Relaxed structures: BaSnO3

The amount of In in strained BaSnO3 was varied, by putting it in place of one Sn atom in cells of 30 and 20 atoms. In each cell the atoms and the lattice normal to the strained plane relaxed.

BaSnO3 (P4/mmm), under -3% of biaxial strain in the (001) plane, relaxed in PBEsol (VASP):
{"group": "P4/mmm", "cell": {"a": 4.001, "c": 4.206}, "sites": [["Ba", "1d", 0.5, 0.5, 0.5], ["O", "1b", 0, 0, 0.5], ["O", "2f", 0, 0.5, 0], ["Sn", "1a", 0, 0, 0]]}

In substituting for Sn in BaSnO3 (P4/mmm), under -3% of biaxial strain in the (001) plane, 16.7% In, relaxed in PBEsol (VASP):
30
Lattice="4 -4.001 4.2529 4 4.001 4.2529 -4.0031 0 8.5086" pbc="T T T"
O 0.008 0.016 2.2
Sn -0.006 -0.001 4.264
O 1.993 0.066 4.262
Ba 2.018 -2.021 6.349
O 0.014 -0.001 6.369
O 3.991 -0.012 6.388
Ba 2.015 2.016 6.353
O 0.151 -2.001 8.455
O -1.953 -0.09 8.493
O 5.948 -0.09 8.512
Sn 0.014 -0.003 8.498
Sn 3.981 -0.003 8.506
O 1.998 0.146 8.502
O -0.108 1.996 8.488
O 4.103 1.996 8.517
O 1.998 3.857 8.502
O 3.845 -2.001 8.55
O 0.005 -0.012 10.617
O 3.982 -0.001 10.636
Ba -2.001 2.002 10.632
Ba 1.978 -2.021 10.656
Ba 1.98 2.016 10.651
Sn 4.001 -0.001 12.741
O 2.003 0.066 12.743
In -0.004 -3.998 12.757
O -0.004 -1.956 12.757
Sn -0.004 0.003 12.757
O -0.004 1.96 12.757
O 3.987 0.016 14.804
Ba 1.993 2.002 14.881

In substituting for Sn in BaSnO3 (P4/mmm), under -3% of biaxial strain in the (001) plane, 25% In, spin-polarized, relaxed in PBEsol (VASP):
{"group": "I4/mmm", "cell": {"a": 8.002, "c": 8.54}, "sites": [["Ba", "8f", 0.25, 0.25, 0.25], ["In", "2a", 0, 0, 0], ["O", "4d", 0, 0.5, 0.25], ["O", "4e", 0, 0, 0.2586], ["O", "8i", 0, 0.255, 0], ["O", "8j", 0, 0.2503, 0.5], ["Sn", "2b", 0, 0, 0.5], ["Sn", "4c", 0, 0.5, 0]]}
